Relaxed structures: GaAlP2

A uniaxial stress strained GaAlP2 along [11-20]. Positive strain is tensile. The atoms and the rest of the lattice relaxed, so that the only stress is the imposed one.

GaAlP2 (P3m1), +1% uniaxial strain along [11-20], relaxed in r2SCAN (VASP):
{"group": "Cm", "cell": {"a": 6.651, "b": 3.89, "c": 6.335, "beta": 90.01}, "sites": [["Al", "2a", 0.3335, 0, 0.9992], ["Ga", "2a", 0.1665, 0.5, 0.5009], ["P", "2a", 0.1683, 0.5, 0.8754], ["P", "2a", 0.3318, 0, 0.3745]]}

GaAlP2 (P3m1), +1% uniaxial strain along [11-20], relaxed in PBEsol (Quantum ESPRESSO):
{"group": "Cm", "cell": {"a": 6.642, "b": 3.886, "c": 6.322, "beta": 90.01}, "sites": [["Al", "2a", 0.3335, 0, 0.9992], ["Ga", "2a", 0.1664, 0.5, 0.5007], ["P", "2a", 0.1684, 0.5, 0.8749], ["P", "2a", 0.3316, 0, 0.3751]]}

GaAlP2 (P3m1), +1% uniaxial strain along [11-20], relaxed in LDA (GPAW):
{"group": "Cm", "cell": {"a": 6.618, "b": 3.872, "c": 6.299, "beta": 90.01}, "sites": [["Al", "2a", 0.3336, 0, 0.999], ["Ga", "2a", 0.1664, 0.5, 0.5009], ["P", "2a", 0.1685, 0.5, 0.8762], ["P", "2a", 0.3316, 0, 0.3739]]}

GaAlP2 (P3m1), +2% uniaxial strain along [11-20], relaxed in r2SCAN (VASP):
{"group": "Cm", "cell": {"a": 6.63, "b": 3.929, "c": 6.326, "beta": 90.03}, "sites": [["Al", "2a", 0.3336, 0, 0.9988], ["Ga", "2a", 0.1663, 0.5, 0.5006], ["P", "2a", 0.1699, 0.5, 0.8758], ["P", "2a", 0.3302, 0, 0.3748]]}

GaAlP2 (P3m1), +2% uniaxial strain along [11-20], relaxed in PBEsol (Quantum ESPRESSO):
{"group": "Cm", "cell": {"a": 6.619, "b": 3.924, "c": 6.312, "beta": 90.03}, "sites": [["Al", "2a", 0.3338, 0, 0.9988], ["Ga", "2a", 0.166, 0.5, 0.5004], ["P", "2a", 0.1703, 0.5, 0.8754], ["P", "2a", 0.3298, 0, 0.3754]]}

GaAlP2 (P3m1), +2% uniaxial strain along [11-20], relaxed in LDA (GPAW):
{"group": "Cm", "cell": {"a": 6.595, "b": 3.911, "c": 6.289, "beta": 90.02}, "sites": [["Al", "2a", 0.3339, 0, 0.9986], ["Ga", "2a", 0.1661, 0.5, 0.5006], ["P", "2a", 0.1703, 0.5, 0.8767], ["P", "2a", 0.3297, 0, 0.3742]]}

GaAlP2 (P3m1), +3% uniaxial strain along [11-20], relaxed in r2SCAN (VASP):
{"group": "Cm", "cell": {"a": 6.608, "b": 3.967, "c": 6.316, "beta": 90.05}, "sites": [["Al", "2a", 0.3337, 0, 0.9985], ["Ga", "2a", 0.1661, 0.5, 0.5004], ["P", "2a", 0.1715, 0.5, 0.8762], ["P", "2a", 0.3287, 0, 0.375]]}

GaAlP2 (P3m1), +3% uniaxial strain along [11-20], relaxed in PBEsol (Quantum ESPRESSO):
{"group": "Cm", "cell": {"a": 6.597, "b": 3.963, "c": 6.302, "beta": 90.04}, "sites": [["Al", "2a", 0.3342, 0, 0.9984], ["Ga", "2a", 0.1656, 0.5, 0.5001], ["P", "2a", 0.1722, 0.5, 0.8758], ["P", "2a", 0.328, 0, 0.3757]]}

GaAlP2 (P3m1), +3% uniaxial strain along [11-20], relaxed in LDA (GPAW):
{"group": "Cm", "cell": {"a": 6.571, "b": 3.949, "c": 6.278, "beta": 90.04}, "sites": [["Al", "2a", 0.3342, 0, 0.9982], ["Ga", "2a", 0.1657, 0.5, 0.5003], ["P", "2a", 0.1723, 0.5, 0.8771], ["P", "2a", 0.3279, 0, 0.3745]]}

GaAlP2 (P3m1), +3% uniaxial strain along [11-20], other dimensions held, relaxed in r2SCAN (VASP):
{"group": "Cm", "cell": {"a": 6.671, "b": 3.967, "c": 6.344, "beta": 90.0}, "sites": [["Al", "2a", 0.3334, 0, 0.9984], ["Ga", "2a", 0.1665, 0.5, 0.5004], ["P", "2a", 0.17, 0.5, 0.8762], ["P", "2a", 0.3302, 0, 0.375]]}

GaAlP2 (P3m1), +3% uniaxial strain along [11-20], other dimensions held, relaxed in PBEsol (Quantum ESPRESSO):
{"group": "Cm", "cell": {"a": 6.664, "b": 3.963, "c": 6.332, "beta": 90.0}, "sites": [["Al", "2a", 0.3339, 0, 0.9984], ["Ga", "2a", 0.1659, 0.5, 0.5001], ["P", "2a", 0.1706, 0.5, 0.8759], ["P", "2a", 0.3296, 0, 0.3756]]}

GaAlP2 (P3m1), +3% uniaxial strain along [11-20], other dimensions held, relaxed in LDA (GPAW):
{"group": "Cm", "cell": {"a": 6.64, "b": 3.949, "c": 6.31, "beta": 90.0}, "sites": [["Al", "2a", 0.3339, 0, 0.9982], ["Ga", "2a", 0.166, 0.5, 0.5002], ["P", "2a", 0.1706, 0.5, 0.877], ["P", "2a", 0.3296, 0, 0.3745]]}
